Relaxed structures: LaLuO3

In LaLuO3, every Lu atom was replaced by Sc, Ti or Y. Each began in the structure of LaLuO3, and the atoms and the lattice relaxed within its symmetry.

LaTiO3 (Pnma), relaxed in PBEsol (VASP):
{"group": "Pnma", "cell": {"a": 5.585, "b": 7.826, "c": 5.511}, "sites": [["La", "4c", 0.0418, 0.25, 0.9938], ["O", "4c", 0.0101, 0.75, 0.5633], ["O", "8d", 0.2124, 0.5343, 0.2108], ["Ti", "4b", 0, 0, 0.5]]}

LaScO3 (Pnma), held on the lattice of LaLuO3, relaxed in PBEsol (VASP):
{"group": "Pnma", "cell": {"a": 5.981, "b": 8.332, "c": 5.785}, "sites": [["La", "4c", 0.0498, 0.25, 0.9838], ["O", "4c", 0.0415, 0.75, 0.6072], ["O", "8d", 0.2053, 0.5585, 0.2073], ["Sc", "4b", 0, 0, 0.5]]}
